Computed properties of InGe2 (C2/m)

InGe2 was derived from InGa2 (I4/mmm) by replacing Ga by Ge.

PBEsol: plane-wave DFT (our DFT code), gave the structure
r2SCAN: meta-GGA DFT (VASP), relaxed for itself
vdW-DF-cx: plane-wave DFT (VASP), relaxed for itself

Computing times, on virtual CPUs of a shared AMD EPYC server
Method | k-points | One run
PBEsol (our DFT code) | 12×12×7 | 54 s on 1 CPU
vdW-DF-cx (VASP) | 12×12×7 | not given
r2SCAN (VASP) | 12×12×7 | not given
HSE06 (our DFT code) | 10×10×6 | 54 s on 4 CPUs
HISS (our DFT code) | 10×10×6 | 82 s on 4 CPUs
RPA@r2SCAN (VASP) | n/a | not given
One run is the wall time to compute the 3-atom cell from scratch, at fixed geometry with those k-points, plus any analysis of its bands, orbitals and charges, which differs between methods. The RPA's time for a cell covers about twenty starts of its program, on the primitive cell and several k-meshes, which count as one run.

PBEsol: This metal's shear constants change too much with the k-mesh or smearing to give. The Fermi velocity is from interpolated bands, which at times puts it 10 to 20% too low. The density of states is a broadened average over interpolated bands, and can be 20% or more from the value at the Fermi level itself.

The crystal is monoclinic (C2/m). Its primitive cell in extended XYZ format, in Å:
3
Lattice="-3.275 0.0298 0.0267 0.0298 -3.275 0.0267 1.5785 1.5785 5.7968" pbc="T T T"
Ge -0.013 -0.013 3.693
Ge -1.654 -1.654 2.158
In 0 0 0

Property | PBEsol | r2SCAN | vdW-DF-cx
Formation energy (eV/atom) | 0.185 | 0.362 | 0.139
Volume per atom (Å³) | 20.82 | 21.44 | 21.42
Bulk modulus (GPa) | 57 | n/a | n/a
Density of states at E_F (states/eV per atom) | 0.46 | 0.45 | 0.45
Highest phonon at Γ (cm⁻¹) | 127 | 124 | n/a
Mean Fermi velocity (10⁵ m/s) | 11.5 | 11.6 | 11.5

It has no band gap in PBEsol. rMS-RPBEl in the program VASP has no result, as its relaxation didn't settle in 14 steps. The machine-learned potential SevenNet-l3i5 has no result, as it relaxes the crystal to another structure.

The hybrid HSE06 in our DFT code and the hybrid HISS in our DFT code relax the crystal into a higher symmetry, or very nearly so. In PBEsol it is unstable against its elements. The RPA's numerical error is about 5 meV per atom in a crystal with a clear gap and 15 in one without, or at times three times that, so it doesn't resolve smaller differences. In RPA@r2SCAN (VASP), at the PBEsol geometry and so with some strain energy, this crystal's formation energy from the elements is 0.354 eV/atom.